Relaxed structures: Li2AuIn

In Li2AuIn at 5 GPa, every Au atom was replaced by Rh, Pd or Ir. Each began in the structure of Li2AuIn, and the atoms and the lattice relaxed at 5 GPa within its symmetry.

Li2RhIn (F-43m), at 5 GPa, relaxed in r2SCAN:
{"group": "F-43m", "cell": {"a": 6.148}, "sites": [["In", "4a", 0, 0, 0], ["Li", "4b", 0, 0, 0.5], ["Li", "4d", 0.25, 0.25, 0.75], ["Rh", "4c", 0.25, 0.25, 0.25]]}

Li2PdIn (F-43m), at 5 GPa, relaxed in r2SCAN:
{"group": "F-43m", "cell": {"a": 6.216}, "sites": [["In", "4a", 0, 0, 0], ["Li", "4b", 0, 0, 0.5], ["Li", "4d", 0.25, 0.25, 0.75], ["Pd", "4c", 0.25, 0.25, 0.25]]}

Li2IrIn (F-43m), at 5 GPa, relaxed in r2SCAN:
{"group": "F-43m", "cell": {"a": 6.162}, "sites": [["In", "4a", 0, 0, 0], ["Ir", "4c", 0.25, 0.25, 0.25], ["Li", "4b", 0, 0, 0.5], ["Li", "4d", 0.25, 0.25, 0.75]]}
